Crystal record: Sr2PbSnO6 (P21/c)

The starting structure is a calculated one from the Alexandria database (agm004967672).

Method
Structure relaxed by HSE06 in our DFT code. Relaxed separately: r2SCAN (our DFT code) and the machine-learned potential MACE-MPA-0+D3(BJ).

Computing times, on virtual CPUs of a shared AMD EPYC server
Method | k-points | One run
HSE06 (our DFT code) | 5×4×3 | 75 s on 4 CPUs
HSE06 (VASP) | 3×3×2 | not given
r2SCAN (our DFT code) | 5×4×3 | 96 s on 1 CPU
r2SCAN+rVV10 (our DFT code) | 5×4×3 | 47 s on 1 CPU
r2SCAN-L (VASP) | 5×4×3 | not given
HISS (our DFT code) | 3×3×2 | 59 s on 2 CPUs
MACE-MPA-0+D3(BJ) | n/a | under 1 s on 1 CPU
One run is the wall time to compute the 20-atom cell from scratch, at fixed geometry with those k-points, plus any analysis of its bands, orbitals and charges, which differs between methods. Semilocal runs correct the energies, forces and stresses of HSE06 (VASP) and HISS (our DFT code) for a coarse k-mesh, and a single run's time leaves them out.

Spin-orbit coupling is left out of the properties listed below, though the crystal holds Pb.

Structure
data_Sr2PbSnO6
_symmetry_space_group_name_H-M 'P21/c'
_symmetry_Int_Tables_number 14
_cell_length_a 5.779
_cell_length_b 5.852
_cell_length_c 10.026
_cell_angle_alpha 90
_cell_angle_beta 125.12
_cell_angle_gamma 90
loop_
_atom_site_label
_atom_site_fract_x
_atom_site_fract_y
_atom_site_fract_z
O1 0.1735 0.9747 0.2558
O2 0.2569 0.2957 0.0427
O3 0.3421 0.7847 0.0444
Sr1 0.7407 0.0395 0.2499
Sn1 0.5 0 0.5
Pb1 0 0 0

Sr has 8 O at 2.50 to 2.89 Å; Sn has 6 O at 2.06 to 2.07 Å; Pb has 6 O at 2.16 Å.

Stability
At 0 K, PBEsol in our DFT code finds no imaginary vibration at the zone centre.

Properties
Property | HSE06 | r2SCAN | MACE-MPA-0+D3(BJ)
Band gap (eV) | 2.38 | 1.59 | n/a
Formation energy (eV/atom) | −1.984 | −2.203 | −2.250
Volume per atom (Å³) | 13.87 | 14.00 | 14.24
Bulk modulus (GPa) | n/a | n/a | 131
Harmonic-mean electron mass (m_e) | n/a | 0.491 | n/a
Harmonic-mean hole mass (m_e) | n/a | 2.18 | n/a

In HSE06 the gap is direct; the valence edge is mainly O p; the conduction edge is mainly O p and Pb s. The hybrid HISS in our DFT code disagrees on the band gap, giving 2.98 eV.